Crystal record: Sr3ZrHf2O9 (Cmmm)

This crystal was derived from Sr3ZrTi2O9 (Cmmm; itself made from SrTiO3 by substitution) by replacing Ti by Hf.

VASP relaxed the cell in r2SCAN, with PBE PAW potentials (O, Sr_sv, Zr_sv, Hf_pv), a 520 eV cutoff, Gaussian smearing of 0.02 eV. That geometry also served for mBJ (VASP). A copy was also relaxed with LDA (VASP).

Computing times, on virtual CPUs of a shared server
Method | k-points | One run
r2SCAN (VASP) | 5×5×7 | 3.5 min on 4 CPUs
LDA (VASP) | 5×5×7 | 3.8 min on 1 CPU
mBJ (VASP) | 5×5×7 | 8.6 min on 2 CPUs
One run is the wall time to compute the 15-atom cell from scratch, at fixed geometry with those k-points, plus any analysis of its bands, orbitals and charges, which differs between methods.

A machine-learned potential finds that this structure, once disturbed, distorts and gains at least 17 meV per atom.

{"space_group": "Cmmm (No. 65)", "abc_angstrom": [5.828, 17.484, 4.12], "angles": [90, 90, 90], "sites": [["O", "4f", 0.25, 0.25, 0.5], ["O", "8q", 0.2521, 0.084, 0.5], ["O", "4i", 0, 0.3319, 0], ["O", "2a", 0, 0, 0], ["Hf", "4j", 0, 0.3329, 0.5], ["Sr", "4i", 0, 0.1678, 0], ["Sr", "2b", 0, 0.5, 0], ["Zr", "2d", 0, 0, 0.5]]}

Hf has 6 O at 2.05 to 2.06 Å; Zr has 6 O at 2.06 to 2.08 Å.

At 0 K, the machine-learned potential MACE-MPA-0 finds it unstable, with imaginary vibration at the zone centre (down to 99i cm⁻¹).

Band gap (eV): r2SCAN gives 4.14, mBJ gives 4.81, LDA gives 3.51
Formation energy (eV/atom): r2SCAN gives −3.678, LDA gives −3.735
Volume per atom (Å³): r2SCAN gives 13.99, LDA gives 13.56
Harmonic-mean electron mass (m_e): r2SCAN gives 0.506, mBJ gives 0.636, LDA gives 0.463

In r2SCAN the gap is indirect; the valence edge is mainly O p; the conduction edge is mainly Hf d and Zr d.